Relaxed structures: Zr2Sn3S5Se5

One point defect at a time was put into Zr2Sn3S5Se5: Se vacancy (site 1 of 5); Zr vacancy (next to 3 S and 3 Se); Zr vacancy (next to 6 S). The perfect cell has 45 atoms. Its lattice was held, and the atoms relaxed.

Zr2Sn3S5Se5 (P3m1), relaxed in r2SCAN+rVV10:
{"group": "P3m1", "cell": {"a": 3.744, "c": 30.33}, "sites": [["S", "1b", "1/3", "2/3", 0.6496], ["S", "1b", "1/3", "2/3", 0.8509], ["S", "1c", "2/3", "1/3", 0.1461], ["S", "1c", "2/3", "1/3", 0.5566], ["S", "1c", "2/3", "1/3", 0.9489], ["Se", "1b", "1/3", "2/3", 0.0477], ["Se", "1b", "1/3", "2/3", 0.2464], ["Se", "1b", "1/3", "2/3", 0.4556], ["Se", "1c", "2/3", "1/3", 0.3499], ["Se", "1c", "2/3", "1/3", 0.7508], ["Sn", "1a", 0, 0, 0.1937], ["Sn", "1a", 0, 0, 0.4028], ["Sn", "1a", 0, 0, 0.8034], ["Zr", "1a", 0, 0, 0.6031], ["Zr", "1a", 0, 0, 0.9945]]}

A neutral Se vacancy (site 1 of 5) in Zr2Sn3S5Se5 (P3m1), 45-atom cell, relaxed in r2SCAN+D3(BJ):
44
Lattice="5.6126 3.2404 0 0 6.4808 0 0 0 30.2811" pbc="T T T"
Zr 1.744 3.164 0.139
Zr 3.615 6.405 0.149
Zr 5.485 9.646 0.139
S 1.74 5.322 1.522
S 5.487 5.327 1.523
S 3.617 8.565 1.523
S 3.578 4.302 4.413
S 1.775 7.425 4.413
S 5.493 7.489 4.796
Sn 1.892 3.012 5.734
Sn 5.428 3.369 5.734
Sn 3.612 6.403 6.48
Se 0.349 2.009 7.597
Se 3.788 2.534 7.597
S 0.183 4.424 10.584
S 3.924 4.431 10.603
S 2.06 7.66 10.603
Zr 2.055 3.345 12.005
Zr 0.185 6.584 12.005
Zr 3.927 6.585 12.01
S 0.186 2.264 13.414
S 2.049 5.501 13.415
S 3.926 8.746 13.414
Se 0.049 4.346 16.465
Se 3.791 4.346 16.465
Se 1.92 7.587 16.465
Sn 1.915 3.263 18.064
Sn 0.044 6.504 18.064
Sn 3.786 6.504 18.064
Se 0.04 2.18 19.664
Se 1.91 5.421 19.664
Se 3.781 8.661 19.664
Se 3.689 4.287 22.796
Se 1.818 7.528 22.796
Se 5.559 7.528 22.796
Sn 1.814 3.205 24.391
Sn 3.685 6.445 24.392
Sn 5.556 9.686 24.391
S 1.81 5.363 25.832
S 5.552 5.363 25.832
S 3.681 8.604 25.832
Se 3.616 4.247 28.812
Se 1.747 7.485 28.812
Se 5.486 7.485 28.812

A neutral Se vacancy (site 1 of 5) in Zr2Sn3S5Se5 (P3m1), 45-atom cell, relaxed in rVV10:
44
Lattice="5.71 3.2967 0 0 6.5934 0 0 0 30.0326" pbc="T T T"
Zr 1.767 3.215 0.131
Zr 3.671 6.512 0.146
Zr 5.573 9.809 0.131
S 1.762 5.41 1.511
S 5.575 5.415 1.513
S 3.673 8.71 1.513
S 3.647 4.388 4.321
S 1.82 7.554 4.321
S 5.583 7.616 4.669
Sn 1.919 3.077 5.654
Sn 5.53 3.416 5.654
Sn 3.691 6.524 6.427
Se 0.372 2.05 7.576
Se 3.866 2.59 7.576
S 0.191 4.503 10.485
S 3.998 4.51 10.508
S 2.101 7.797 10.508
Zr 2.096 3.407 11.915
Zr 0.194 6.701 11.915
Zr 4.002 6.703 11.91
S 0.194 2.307 13.324
S 2.09 5.6 13.325
S 4.001 8.9 13.324
Se 0.053 4.424 16.297
Se 3.86 4.424 16.297
Se 1.956 7.72 16.297
Sn 1.949 3.32 17.943
Sn 0.046 6.617 17.943
Sn 3.852 6.617 17.943
Se 0.039 2.218 19.593
Se 1.942 5.514 19.592
Se 3.846 8.811 19.593
Se 3.749 4.36 22.554
Se 1.846 7.656 22.554
Se 5.652 7.656 22.554
Sn 1.839 3.257 24.197
Sn 3.743 6.554 24.198
Sn 5.646 9.85 24.197
S 1.833 5.451 25.675
S 5.64 5.451 25.675
S 3.737 8.749 25.675
Se 3.671 4.317 28.533
Se 1.77 7.61 28.533
Se 5.573 7.611 28.533

A neutral Se vacancy (site 1 of 5) in Zr2Sn3S5Se5 (P3m1), 45-atom cell, relaxed in r2SCAN+rVV10:
44
Lattice="5.616 3.2424 0 0 6.4848 0 0 0 30.3303" pbc="T T T"
Zr 1.745 3.165 0.139
Zr 3.617 6.409 0.148
Zr 5.488 9.652 0.139
S 1.74 5.325 1.523
S 5.49 5.329 1.524
S 3.619 8.571 1.524
S 3.577 4.303 4.421
S 1.773 7.427 4.421
S 5.489 7.49 4.802
Sn 1.888 3.013 5.743
Sn 5.428 3.368 5.743
Sn 3.607 6.403 6.491
Se 0.345 2.008 7.608
Se 3.786 2.533 7.608
S 0.184 4.427 10.601
S 3.929 4.434 10.619
S 2.063 7.666 10.619
Zr 2.059 3.348 12.023
Zr 0.187 6.59 12.023
Zr 3.931 6.59 12.028
S 0.187 2.266 13.434
S 2.052 5.505 13.435
S 3.93 8.753 13.434
Se 0.051 4.35 16.495
Se 3.795 4.35 16.495
Se 1.923 7.592 16.495
Sn 1.918 3.266 18.096
Sn 0.046 6.509 18.096
Sn 3.79 6.509 18.096
Se 0.042 2.183 19.698
Se 1.913 5.425 19.698
Se 3.785 8.668 19.698
Se 3.692 4.291 22.834
Se 1.82 7.533 22.834
Se 5.564 7.533 22.834
Sn 1.816 3.208 24.431
Sn 3.688 6.45 24.431
Sn 5.56 9.692 24.431
S 1.812 5.367 25.874
S 5.557 5.367 25.874
S 3.684 8.61 25.874
Se 3.618 4.25 28.859
Se 1.747 7.489 28.859
Se 5.489 7.489 28.858

A neutral Zr vacancy (next to 3 S and 3 Se) in Zr2Sn3S5Se5 (P3m1), 45-atom cell, relaxed in r2SCAN+D3(BJ):
44
Lattice="5.6126 3.2404 0 0 6.4808 0 0 0 30.2811" pbc="T T T"
Zr 1.732 2.996 0.064
Zr 3.583 6.748 0.328
S 5.214 4.872 0.841
S 1.403 5.303 1.167
S 3.072 2.107 1.837
S 1.428 0.956 4.462
S 3.324 4.241 4.454
S 5.202 7.439 4.452
Sn 1.45 3.139 5.89
Sn 5.206 3.139 5.9
Sn 3.332 6.367 5.907
Se 3.338 2.063 7.475
Se 1.467 5.292 7.5
Se 5.215 5.299 7.504
S 1.749 1.028 10.593
S 3.62 4.268 10.593
S 5.49 7.509 10.594
Zr 1.752 3.189 12.002
Zr 5.493 3.189 12.002
Zr 3.622 6.429 12.002
S 3.625 2.11 13.411
S 1.754 5.35 13.411
S 5.496 5.35 13.411
Se 0.15 4.355 16.508
Se 3.892 4.355 16.508
Se 2.021 7.595 16.507
Sn 2.032 3.278 18.107
Sn 0.161 6.52 18.108
Sn 3.902 6.52 18.107
Se 0.172 2.202 19.708
Se 2.043 5.443 19.708
Se 3.912 8.682 19.709
Se 0.418 4.402 22.868
Se 4.155 4.406 22.868
Se 2.292 7.643 22.898
Sn 2.296 3.336 24.474
Sn 0.421 6.564 24.468
Sn 4.178 6.561 24.476
S 0.417 2.262 25.913
S 2.309 5.466 25.926
S 4.206 8.745 25.913
Se 2.412 7.752 28.578
Se 4.077 4.535 29.191
Se 0.172 4.978 29.576

A neutral Zr vacancy (next to 3 S and 3 Se) in Zr2Sn3S5Se5 (P3m1), 45-atom cell, relaxed in rVV10:
44
Lattice="5.71 3.2967 0 0 6.5934 0 0 0 30.0326" pbc="T T T"
Zr 1.723 3.036 0.066
Zr 3.648 6.871 0.322
S 5.296 4.965 0.845
S 1.46 5.387 1.174
S 3.13 2.157 1.821
S 1.439 0.965 4.324
S 3.376 4.323 4.318
S 5.29 7.558 4.313
Sn 1.47 3.193 5.788
Sn 5.299 3.194 5.804
Sn 3.39 6.471 5.812
Se 3.397 2.098 7.416
Se 1.493 5.379 7.451
Se 5.311 5.389 7.457
S 1.78 1.042 10.479
S 3.683 4.339 10.481
S 5.585 7.636 10.481
Zr 1.781 3.241 11.892
Zr 5.588 3.241 11.894
Zr 3.685 6.538 11.894
S 3.686 2.143 13.306
S 1.783 5.44 13.306
S 5.59 5.44 13.306
Se 0.15 4.43 16.342
Se 3.958 4.428 16.342
Se 2.053 7.726 16.339
Sn 2.068 3.334 17.988
Sn 0.166 6.633 17.991
Sn 3.97 6.633 17.988
Se 0.182 2.242 19.64
Se 2.085 5.54 19.639
Se 3.985 8.833 19.64
Se 0.423 4.477 22.654
Se 4.22 4.482 22.653
Se 2.331 7.776 22.698
Sn 2.336 3.401 24.316
Sn 0.424 6.679 24.301
Sn 4.256 6.674 24.317
S 0.425 2.31 25.791
S 2.363 5.553 25.81
S 4.299 8.905 25.797
Se 2.454 7.891 28.306
Se 4.136 4.634 28.891
Se 0.176 5.072 29.306

A neutral Zr vacancy (next to 3 S and 3 Se) in Zr2Sn3S5Se5 (P3m1), 45-atom cell, relaxed in r2SCAN+rVV10:
44
Lattice="5.616 3.2424 0 0 6.4848 0 0 0 30.3303" pbc="T T T"
Zr 1.733 2.992 0.067
Zr 3.586 6.746 0.323
S 5.218 4.868 0.845
S 1.402 5.302 1.163
S 3.082 2.102 1.836
S 1.433 0.962 4.476
S 3.329 4.248 4.468
S 5.209 7.45 4.467
Sn 1.455 3.146 5.907
Sn 5.213 3.147 5.917
Sn 3.337 6.377 5.923
Se 3.343 2.069 7.494
Se 1.472 5.301 7.518
Se 5.222 5.308 7.522
S 1.75 1.033 10.612
S 3.622 4.275 10.613
S 5.494 7.518 10.613
Zr 1.753 3.195 12.023
Zr 5.496 3.195 12.024
Zr 3.625 6.438 12.024
S 3.627 2.116 13.435
S 1.755 5.358 13.435
S 5.499 5.358 13.435
Se 0.149 4.352 16.534
Se 3.894 4.351 16.534
Se 2.021 7.594 16.532
Sn 2.033 3.274 18.134
Sn 0.161 6.517 18.135
Sn 3.904 6.517 18.134
Se 0.172 2.197 19.737
Se 2.044 5.441 19.737
Se 3.915 8.682 19.737
Se 0.414 4.407 22.901
Se 4.154 4.41 22.901
Se 2.289 7.649 22.931
Sn 2.294 3.34 24.509
Sn 0.417 6.57 24.502
Sn 4.177 6.567 24.511
S 0.414 2.265 25.95
S 2.307 5.471 25.962
S 4.205 8.753 25.951
Se 2.409 7.751 28.625
Se 4.08 4.53 29.24
Se 0.173 4.972 29.617

A neutral Zr vacancy (next to 6 S) in Zr2Sn3S5Se5 (P3m1), 45-atom cell, relaxed in r2SCAN+D3(BJ):
{"group": "P31m", "cell": {"a": 6.481, "c": 30.281}, "sites": [["S", "3c", 0, 0.3276, 0.3681], ["S", "3c", 0, 0.3332, 0.1572], ["S", "3c", 0, 0.5618, 0.4671], ["S", "3c", 0, 0.6662, 0.8474], ["S", "3c", 0, 0.6666, 0.0518], ["Se", "3c", 0, 0.322, 0.5205], ["Se", "3c", 0, 0.3327, 0.7467], ["Se", "3c", 0, 0.3333, 0.9527], ["Se", "3c", 0, 0.6417, 0.6349], ["Se", "3c", 0, 0.6665, 0.2578], ["Sn", "1a", 0, 0, 0.2052], ["Sn", "1a", 0, 0, 0.5956], ["Sn", "1a", 0, 0, 0.7999], ["Sn", "2b", "1/3", "2/3", 0.2051], ["Sn", "2b", "1/3", "2/3", 0.5765], ["Sn", "2b", "1/3", "2/3", 0.7998], ["Zr", "1a", 0, 0, 0.0064], ["Zr", "2b", "1/3", "2/3", 0.0063], ["Zr", "2b", "1/3", "2/3", 0.4042]]}

A neutral Zr vacancy (next to 6 S) in Zr2Sn3S5Se5 (P3m1), 45-atom cell, relaxed in rVV10:
{"group": "P31m", "cell": {"a": 6.593, "c": 30.033}, "sites": [["S", "3c", 0, 0.3315, 0.3646], ["S", "3c", 0, 0.3331, 0.1548], ["S", "3c", 0, 0.5566, 0.4656], ["S", "3c", 0, 0.666, 0.85], ["S", "3c", 0, 0.6666, 0.0518], ["Se", "3c", 0, 0.3136, 0.52], ["Se", "3c", 0, 0.3325, 0.7455], ["Se", "3c", 0, 0.3332, 0.9511], ["Se", "3c", 0, 0.6406, 0.64], ["Se", "3c", 0, 0.6664, 0.2591], ["Sn", "1a", 0, 0, 0.2046], ["Sn", "1a", 0, 0, 0.6001], ["Sn", "1a", 0, 0, 0.8008], ["Sn", "2b", "1/3", "2/3", 0.2044], ["Sn", "2b", "1/3", "2/3", 0.579], ["Sn", "2b", "1/3", "2/3", 0.8007], ["Zr", "1a", 0, 0, 0.0061], ["Zr", "2b", "1/3", "2/3", 0.0061], ["Zr", "2b", "1/3", "2/3", 0.4016]]}

A neutral Zr vacancy (next to 6 S) in Zr2Sn3S5Se5 (P3m1), 45-atom cell, relaxed in r2SCAN+rVV10:
{"group": "P31m", "cell": {"a": 6.485, "c": 30.33}, "sites": [["S", "3c", 0, 0.3273, 0.3682], ["S", "3c", 0, 0.3332, 0.1578], ["S", "3c", 0, 0.5621, 0.4671], ["S", "3c", 0, 0.6662, 0.8468], ["S", "3c", 0, 0.6666, 0.0516], ["Se", "3c", 0, 0.3218, 0.5205], ["Se", "3c", 0, 0.3327, 0.7462], ["Se", "3c", 0, 0.3333, 0.9526], ["Se", "3c", 0, 0.6417, 0.6348], ["Se", "3c", 0, 0.6665, 0.2584], ["Sn", "1a", 0, 0, 0.2059], ["Sn", "1a", 0, 0, 0.5956], ["Sn", "1a", 0, 0, 0.7994], ["Sn", "2b", "1/3", "2/3", 0.2058], ["Sn", "2b", "1/3", "2/3", 0.5764], ["Sn", "2b", "1/3", "2/3", 0.7992], ["Zr", "1a", 0, 0, 0.0062], ["Zr", "2b", "1/3", "2/3", 0.0062], ["Zr", "2b", "1/3", "2/3", 0.4043]]}
